Relaxed structures: LuVO4

In LuVO4, every V atom was replaced by Sb or Bi. Each began in the structure of LuVO4, and the atoms and the lattice relaxed within its symmetry.

LuVO4 (I41/amd), relaxed in HSE06 (VASP):
{"group": "I4_1/amd", "origin": 2, "cell": {"a": 7.051, "c": 6.223}, "sites": [["Lu", "4b", 0, 0.25, 0.375], ["O", "16h", 0, 0.0647, 0.7008], ["V", "4a", 0, 0.25, 0.875]]}

LuVO4 (I41/amd), relaxed in MS-PBEl (VASP):
{"group": "I4_1/amd", "origin": 2, "cell": {"a": 7.089, "c": 6.255}, "sites": [["Lu", "4b", 0, 0.25, 0.375], ["O", "16h", 0, 0.0634, 0.699], ["V", "4a", 0, 0.25, 0.875]]}

LuVO4 (I41/amd), relaxed in PBEsol+U (SIESTA):
{"group": "I4_1/amd", "origin": 2, "cell": {"a": 7.018, "c": 6.222}, "sites": [["Lu", "4b", 0, 0.25, 0.375], ["O", "16h", 0, 0.0624, 0.697], ["V", "4a", 0, 0.25, 0.875]]}

LuSbO4 (I41/amd), relaxed in MS-PBEl (VASP):
{"group": "I4_1/amd", "origin": 2, "cell": {"a": 7.193, "c": 6.729}, "sites": [["Lu", "4b", 0, 0.25, 0.375], ["O", "16h", 0, 0.0612, 0.6784], ["Sb", "4a", 0, 0.25, 0.875]]}

LuSbO4 (I41/amd), relaxed in PBEsol+U (SIESTA):
{"group": "I4_1/amd", "origin": 2, "cell": {"a": 7.123, "c": 6.732}, "sites": [["Lu", "4b", 0, 0.25, 0.375], ["O", "16h", 0, 0.0611, 0.673], ["Sb", "4a", 0, 0.25, 0.875]]}

LuBiO4 (I41/amd), relaxed in PBEsol (VASP):
{"group": "I4_1/amd", "origin": 2, "cell": {"a": 7.181, "c": 6.924}, "sites": [["Bi", "4a", 0, 0.25, 0.875], ["Lu", "4b", 0, 0.25, 0.375], ["O", "16h", 0, 0.0603, 0.6622]]}

LuBiO4 (I41/amd), relaxed in r2SCAN (VASP):
{"group": "I4_1/amd", "origin": 2, "cell": {"a": 7.199, "c": 6.958}, "sites": [["Bi", "4a", 0, 0.25, 0.875], ["Lu", "4b", 0, 0.25, 0.375], ["O", "16h", 0, 0.0602, 0.6652]]}

LuBiO4 (I41/amd), relaxed in MS-PBEl (VASP):
{"group": "I4_1/amd", "origin": 2, "cell": {"a": 7.267, "c": 6.97}, "sites": [["Bi", "4a", 0, 0.25, 0.875], ["Lu", "4b", 0, 0.25, 0.375], ["O", "16h", 0, 0.0604, 0.6633]]}

LuBiO4 (I41/amd), relaxed in PBEsol+U (SIESTA):
{"group": "I4_1/amd", "origin": 2, "cell": {"a": 7.199, "c": 6.984}, "sites": [["Bi", "4a", 0, 0.25, 0.875], ["Lu", "4b", 0, 0.25, 0.375], ["O", "16h", 0, 0.0606, 0.6566]]}

LuSbO4 (I41/amd), held on the lattice of LuVO4, relaxed in HSE06 (VASP) (doubtful: two programs disagree under PBEsol):
{"group": "I4_1/amd", "origin": 2, "cell": {"a": 7.052, "c": 6.224}, "sites": [["Lu", "4b", 0, 0.25, 0.375], ["O", "16h", 0, 0.0558, 0.6799], ["Sb", "4a", 0, 0.25, 0.875]]}

LuSbO4 (I41/amd), held on the lattice of LuVO4, relaxed in PBEsol (VASP) (doubtful: two programs disagree under PBEsol):
{"group": "I4_1/amd", "origin": 2, "cell": {"a": 7.018, "c": 6.187}, "sites": [["Lu", "4b", 0, 0.25, 0.375], ["O", "16h", 0, 0.0545, 0.6758], ["Sb", "4a", 0, 0.25, 0.875]]}

LuSbO4 (I41/amd), held on the lattice of LuVO4, relaxed in r2SCAN (VASP) (doubtful: two programs disagree under PBEsol):
{"group": "I4_1/amd", "origin": 2, "cell": {"a": 7.033, "c": 6.23}, "sites": [["Lu", "4b", 0, 0.25, 0.375], ["O", "16h", 0, 0.0554, 0.6787], ["Sb", "4a", 0, 0.25, 0.875]]}

LuSbO4 (I41/amd), held on the lattice of LuVO4, relaxed in MS-PBEl (VASP):
{"group": "I4_1/amd", "origin": 2, "cell": {"a": 7.089, "c": 6.255}, "sites": [["Lu", "4b", 0, 0.25, 0.375], ["O", "16h", 0, 0.0555, 0.6776], ["Sb", "4a", 0, 0.25, 0.875]]}

LuSbO4 (I41/amd), held on the lattice of LuVO4, relaxed in PBEsol+U (SIESTA):
{"group": "I4_1/amd", "origin": 2, "cell": {"a": 7.018, "c": 6.223}, "sites": [["Lu", "4b", 0, 0.25, 0.375], ["O", "16h", 0, 0.0553, 0.6725], ["Sb", "4a", 0, 0.25, 0.875]]}
